Relaxed structures: Nb5Mo3

Biaxial strain was applied to Nb5Mo3 in the (100) plane. Positive strain is tensile. The atoms and the rest of the lattice relaxed, so that the only stress is the imposed one.

Nb5Mo3 (P4/mmm), relaxed in r2SCAN+D3(BJ)-ATM:
{"group": "P4/mmm", "cell": {"a": 3.223, "c": 12.967}, "sites": [["Mo", "1b", 0, 0, 0.5], ["Mo", "2h", 0.5, 0.5, 0.1247], ["Nb", "1a", 0, 0, 0], ["Nb", "2g", 0, 0, 0.244], ["Nb", "2h", 0.5, 0.5, 0.3787]]}

Nb5Mo3 (P4/mmm), relaxed in HISS:
{"group": "P4/mmm", "cell": {"a": 3.211, "c": 13.014}, "sites": [["Mo", "1b", 0, 0, 0.5], ["Mo", "2h", 0.5, 0.5, 0.1245], ["Nb", "1a", 0, 0, 0], ["Nb", "2g", 0, 0, 0.2422], ["Nb", "2h", 0.5, 0.5, 0.3804]]}

Nb5Mo3 (P4/mmm), -2% biaxial strain in the (100) plane, relaxed in r2SCAN:
{"group": "Pmmm", "cell": {"a": 3.168, "b": 3.283, "c": 12.748}, "sites": [["Mo", "1c", 0, 0, 0.5], ["Mo", "2t", 0.5, 0.5, 0.1248], ["Nb", "1a", 0, 0, 0], ["Nb", "2q", 0, 0, 0.2446], ["Nb", "2t", 0.5, 0.5, 0.3783]]}

Nb5Mo3 (P4/mmm), -2% biaxial strain in the (100) plane, relaxed in PBEsol:
{"group": "Pmmm", "cell": {"a": 3.143, "b": 3.257, "c": 12.639}, "sites": [["Mo", "1c", 0, 0, 0.5], ["Mo", "2t", 0.5, 0.5, 0.1248], ["Nb", "1a", 0, 0, 0], ["Nb", "2q", 0, 0, 0.2453], ["Nb", "2t", 0.5, 0.5, 0.3779]]}

Nb5Mo3 (P4/mmm), -2% biaxial strain in the (100) plane, relaxed in r2SCAN+D3(BJ)-ATM:
{"group": "Pmmm", "cell": {"a": 3.158, "b": 3.273, "c": 12.708}, "sites": [["Mo", "1c", 0, 0, 0.5], ["Mo", "2t", 0.5, 0.5, 0.1248], ["Nb", "1a", 0, 0, 0], ["Nb", "2q", 0, 0, 0.2448], ["Nb", "2t", 0.5, 0.5, 0.3782]]}

Nb5Mo3 (P4/mmm), -2% biaxial strain in the (100) plane, relaxed in HISS:
{"group": "Pmmm", "cell": {"a": 3.146, "b": 3.266, "c": 12.753}, "sites": [["Mo", "1c", 0, 0, 0.5], ["Mo", "2t", 0.5, 0.5, 0.1248], ["Nb", "1a", 0, 0, 0], ["Nb", "2q", 0, 0, 0.2429], ["Nb", "2t", 0.5, 0.5, 0.3796]]}

Nb5Mo3 (P4/mmm), -1% biaxial strain in the (100) plane, relaxed in r2SCAN:
{"group": "Pmmm", "cell": {"a": 3.2, "b": 3.255, "c": 12.878}, "sites": [["Mo", "1c", 0, 0, 0.5], ["Mo", "2t", 0.5, 0.5, 0.1248], ["Nb", "1a", 0, 0, 0], ["Nb", "2q", 0, 0, 0.2443], ["Nb", "2t", 0.5, 0.5, 0.3785]]}

Nb5Mo3 (P4/mmm), -1% biaxial strain in the (100) plane, relaxed in PBEsol:
{"group": "Pmmm", "cell": {"a": 3.175, "b": 3.23, "c": 12.768}, "sites": [["Mo", "1c", 0, 0, 0.5], ["Mo", "2t", 0.5, 0.5, 0.1247], ["Nb", "1a", 0, 0, 0], ["Nb", "2q", 0, 0, 0.2449], ["Nb", "2t", 0.5, 0.5, 0.3781]]}

Nb5Mo3 (P4/mmm), -1% biaxial strain in the (100) plane, relaxed in r2SCAN+D3(BJ)-ATM:
{"group": "Pmmm", "cell": {"a": 3.191, "b": 3.245, "c": 12.838}, "sites": [["Mo", "1c", 0, 0, 0.5], ["Mo", "2t", 0.5, 0.5, 0.1248], ["Nb", "1a", 0, 0, 0], ["Nb", "2q", 0, 0, 0.2444], ["Nb", "2t", 0.5, 0.5, 0.3784]]}

Nb5Mo3 (P4/mmm), -1% biaxial strain in the (100) plane, relaxed in HISS:
{"group": "Pmmm", "cell": {"a": 3.178, "b": 3.238, "c": 12.883}, "sites": [["Mo", "1c", 0, 0, 0.5], ["Mo", "2t", 0.5, 0.5, 0.1247], ["Nb", "1a", 0, 0, 0], ["Nb", "2q", 0, 0, 0.2426], ["Nb", "2t", 0.5, 0.5, 0.3799]]}

Nb5Mo3 (P4/mmm), +1% biaxial strain in the (100) plane, relaxed in r2SCAN:
{"group": "Pmmm", "cell": {"a": 3.211, "b": 3.265, "c": 13.138}, "sites": [["Mo", "1c", 0, 0, 0.5], ["Mo", "2t", 0.5, 0.5, 0.1246], ["Nb", "1a", 0, 0, 0], ["Nb", "2q", 0, 0, 0.2435], ["Nb", "2t", 0.5, 0.5, 0.379]]}

Nb5Mo3 (P4/mmm), +1% biaxial strain in the (100) plane, relaxed in PBEsol:
{"group": "Pmmm", "cell": {"a": 3.186, "b": 3.239, "c": 13.026}, "sites": [["Mo", "1c", 0, 0, 0.5], ["Mo", "2t", 0.5, 0.5, 0.1246], ["Nb", "1a", 0, 0, 0], ["Nb", "2q", 0, 0, 0.2442], ["Nb", "2t", 0.5, 0.5, 0.3785]]}

Nb5Mo3 (P4/mmm), +1% biaxial strain in the (100) plane, relaxed in r2SCAN+D3(BJ)-ATM:
{"group": "Pmmm", "cell": {"a": 3.202, "b": 3.255, "c": 13.097}, "sites": [["Mo", "1c", 0, 0, 0.5], ["Mo", "2t", 0.5, 0.5, 0.1246], ["Nb", "1a", 0, 0, 0], ["Nb", "2q", 0, 0, 0.2437], ["Nb", "2t", 0.5, 0.5, 0.3789]]}

Nb5Mo3 (P4/mmm), +1% biaxial strain in the (100) plane, relaxed in HISS:
{"group": "Pmmm", "cell": {"a": 3.19, "b": 3.243, "c": 13.143}, "sites": [["Mo", "1c", 0, 0, 0.5], ["Mo", "2t", 0.5, 0.5, 0.1244], ["Nb", "1a", 0, 0, 0], ["Nb", "2q", 0, 0, 0.2418], ["Nb", "2t", 0.5, 0.5, 0.3807]]}

Nb5Mo3 (P4/mmm), +2% biaxial strain in the (100) plane, relaxed in r2SCAN:
{"group": "Pmmm", "cell": {"a": 3.189, "b": 3.297, "c": 13.268}, "sites": [["Mo", "1c", 0, 0, 0.5], ["Mo", "2t", 0.5, 0.5, 0.1245], ["Nb", "1a", 0, 0, 0], ["Nb", "2q", 0, 0, 0.2432], ["Nb", "2t", 0.5, 0.5, 0.3792]]}

Nb5Mo3 (P4/mmm), +2% biaxial strain in the (100) plane, relaxed in PBEsol:
{"group": "Pmmm", "cell": {"a": 3.164, "b": 3.271, "c": 13.155}, "sites": [["Mo", "1c", 0, 0, 0.5], ["Mo", "2t", 0.5, 0.5, 0.1245], ["Nb", "1a", 0, 0, 0], ["Nb", "2q", 0, 0, 0.2439], ["Nb", "2t", 0.5, 0.5, 0.3787]]}

Nb5Mo3 (P4/mmm), +2% biaxial strain in the (100) plane, relaxed in r2SCAN+D3(BJ)-ATM:
{"group": "Pmmm", "cell": {"a": 3.18, "b": 3.287, "c": 13.227}, "sites": [["Mo", "1c", 0, 0, 0.5], ["Mo", "2t", 0.5, 0.5, 0.1245], ["Nb", "1a", 0, 0, 0], ["Nb", "2q", 0, 0, 0.2434], ["Nb", "2t", 0.5, 0.5, 0.3791]]}

Nb5Mo3 (P4/mmm), +2% biaxial strain in the (100) plane, relaxed in HISS:
{"group": "Pmmm", "cell": {"a": 3.169, "b": 3.275, "c": 13.273}, "sites": [["Mo", "1c", 0, 0, 0.5], ["Mo", "2t", 0.5, 0.5, 0.1243], ["Nb", "1a", 0, 0, 0], ["Nb", "2q", 0, 0, 0.2412], ["Nb", "2t", 0.5, 0.5, 0.381]]}

Nb5Mo3 (P4/mmm), +2% biaxial strain in the (100) plane, relaxed in HSE06:
{"group": "Pmmm", "cell": {"a": 3.174, "b": 3.28, "c": 13.244}, "sites": [["Mo", "1c", 0, 0, 0.5], ["Mo", "2t", 0.5, 0.5, 0.1244], ["Nb", "1a", 0, 0, 0], ["Nb", "2q", 0, 0, 0.2426], ["Nb", "2t", 0.5, 0.5, 0.38]]}

Nb5Mo3 (P4/mmm), +2% biaxial strain in the (100) plane, other dimensions held, relaxed in r2SCAN:
{"group": "Pmmm", "cell": {"a": 3.232, "b": 3.297, "c": 13.268}, "sites": [["Mo", "1c", 0, 0, 0.5], ["Mo", "2t", 0.5, 0.5, 0.1246], ["Nb", "1a", 0, 0, 0], ["Nb", "2q", 0, 0, 0.2431], ["Nb", "2t", 0.5, 0.5, 0.3793]]}

Nb5Mo3 (P4/mmm), +2% biaxial strain in the (100) plane, other dimensions held, relaxed in PBEsol:
{"group": "Pmmm", "cell": {"a": 3.207, "b": 3.271, "c": 13.155}, "sites": [["Mo", "1c", 0, 0, 0.5], ["Mo", "2t", 0.5, 0.5, 0.1246], ["Nb", "1a", 0, 0, 0], ["Nb", "2q", 0, 0, 0.2438], ["Nb", "2t", 0.5, 0.5, 0.3788]]}

Nb5Mo3 (P4/mmm), +2% biaxial strain in the (100) plane, other dimensions held, relaxed in r2SCAN+D3(BJ)-ATM:
{"group": "Pmmm", "cell": {"a": 3.223, "b": 3.287, "c": 13.227}, "sites": [["Mo", "1c", 0, 0, 0.5], ["Mo", "2t", 0.5, 0.5, 0.1246], ["Nb", "1a", 0, 0, 0], ["Nb", "2q", 0, 0, 0.2432], ["Nb", "2t", 0.5, 0.5, 0.3792]]}

Nb5Mo3 (P4/mmm), +2% biaxial strain in the (100) plane, other dimensions held, relaxed in HISS:
{"group": "Pmmm", "cell": {"a": 3.21, "b": 3.275, "c": 13.273}, "sites": [["Mo", "1c", 0, 0, 0.5], ["Mo", "2t", 0.5, 0.5, 0.1244], ["Nb", "1a", 0, 0, 0], ["Nb", "2q", 0, 0, 0.241], ["Nb", "2t", 0.5, 0.5, 0.3812]]}
